Crystal record: LaMn3Ga2 (P6/mmm)

The starting structure is that of SmCo3Ga2 (Cmmm), with Co replaced by Mn, and Sm replaced by La.

VASP relaxed the atoms and the lattice in PBE, with PBE PAW potentials (Mn_pv, Ga_d, La), a 520 eV cutoff, Gaussian smearing of 0.1 eV and 3×3×6 k-points along the computed cell's own vectors. The spins are collinear and spin–orbit coupling is left out, so no moment has an orbital part. An atom's moment is the part within a sphere round it, so the atoms' moments needn't add up to the cell's. In a test, such moments on V to Ni lay typically 0.2 to 0.4 μB from measured ordered moments. In a test, a search of spin orders like the one below ended with antiparallel spins for three in four known antiferromagnets, and with parallel ones for seven in eight ferromagnets.

Computing times, on virtual CPUs of a shared Intel Xeon server
Method | k-points | Work | Runs | Total CPU time
PBE (VASP) | 3×3×6 | 1 cell of 18 atoms, relaxed | 14 | 11 h
A total includes any relaxation, mostly from another method's geometry, and further runs for band edges, spin states, other properties or references, whose cells and meshes can differ.

The PBE formation energy is against the pure elements, each relaxed by the same method, and has no fitted corrections. In a test on known compounds, such values lay typically 0.05 eV per atom from measured enthalpies, and over 0.18 in one case of ten. It doesn't show whether the crystal is stable against other compounds.

Net spin moment of the 18-atom cell: PBE gives 5.73 μB
Formation energy: PBE gives −0.159 eV/atom
Volume: PBE gives 17.41 Å³ per atom

In PBE the state given has antiparallel spins that don't cancel, and no gap or one of under 0.1 eV. Its spins started with sizes of 4 μB on Mn. The crystal was first relaxed from a start with parallel spins, and two other patterns of signs were then tried at that geometry. The lower lay 125 meV per atom of Mn below the first state, so it was relaxed in its turn and is the one given. The first had parallel spins, with a net moment of 22.48 μB for this cell. An order that wasn't tried may lie lower. The relaxation kept the symmetry of the atoms and their starting spins. Any distortions of under 0.02 Å were then averaged out. The crystal started in the space group Cmmm and ended in P6/mmm. That change may belong to this one state at 0 K, and need not be seen in a sample.

The crystal is hexagonal, P6/mmm (No. 191), with a = 9.260 Å, c = 4.219 Å. These and the sites are of the conventional cell, and the computed one has 18 atoms.

Element | Site | Position | Spin moment in PBE (μB)
Mn | 3f | 0, 1/2, 0 | −3.10
Mn | 6l | 0.1784, 0.3569, 0 | 2.58
Ga | 6k | 0, 0.3091, 1/2 | −0.04
La | 1a | 0, 0, 0 | −0.14
La | 2d | 1/3, 2/3, 1/2 | −0.02